Relaxed structures: TiVO4

Films of TiVO4 with (100) faces were cut to different thicknesses. Each has the bulk's composition, and bare surfaces. Indices refer to the conventional cell of the ordered crystal (Cmmm). On the tetragonal axes of the simpler crystal in which Ti and V aren't told apart, (100) is of the type {110}. The in-plane lattice was held at the bulk's, and all atoms relaxed.

The (100) surface of TiVO4 (Cmmm), 6.5 Å film, spin-polarized, relaxed in PBE (VASP):
12
Lattice="2.9058 0 0 0 6.5774 0 0 0 18.844" pbc="T T F"
O 0 3.289 6.372
Ti 1.453 3.289 7.453
O 1.453 1.225 7.655
O 1.453 5.353 7.655
V 0 0 8.099
O 0 3.289 9.005
O 0 0 9.839
V 0 3.289 10.745
O 1.453 2.064 11.189
O 1.453 4.513 11.189
Ti 1.453 0 11.391
O 0 0 12.472

The (100) surface of TiVO4 (Cmmm), 9.8 Å film, spin-polarized, relaxed in PBE (VASP):
18
Lattice="2.9058 0 0 0 6.5774 0 0 0 22.1023" pbc="T T F"
O 0 3.289 6.559
O 1.453 1.206 7.583
O 1.453 5.371 7.583
Ti 1.453 3.289 7.657
V 0 0 7.927
O 0 3.289 9.163
O 0 0 9.71
Ti 1.453 0 11.051
O 1.453 1.961 11.051
V 0 3.289 11.051
O 1.453 4.617 11.051
O 0 0 12.392
O 0 3.289 12.939
V 0 0 14.175
Ti 1.453 3.289 14.445
O 1.453 1.206 14.519
O 1.453 5.371 14.519
O 0 3.289 15.543

The (100) surface of TiVO4 (Cmmm), 13.0 Å film, spin-polarized, relaxed in PBE (VASP):
24
Lattice="2.9058 0 0 0 6.5774 0 0 0 25.3605" pbc="T T F"
O 0 3.289 6.283
Ti 1.453 3.289 7.368
O 1.453 1.218 7.514
O 1.453 5.359 7.514
V 0 0 7.94
O 0 3.289 8.908
O 0 0 9.688
V 0 3.289 10.674
O 1.453 2.019 10.969
O 1.453 4.559 10.969
Ti 1.453 0 11.184
O 0 0 12.327
O 0 3.289 13.033
Ti 1.453 3.289 14.176
O 1.453 1.27 14.392
O 1.453 5.307 14.392
V 0 0 14.687
O 0 3.289 15.672
O 0 0 16.453
V 0 3.289 17.421
O 1.453 2.07 17.847
O 1.453 4.507 17.847
Ti 1.453 0 17.993
O 0 0 19.077
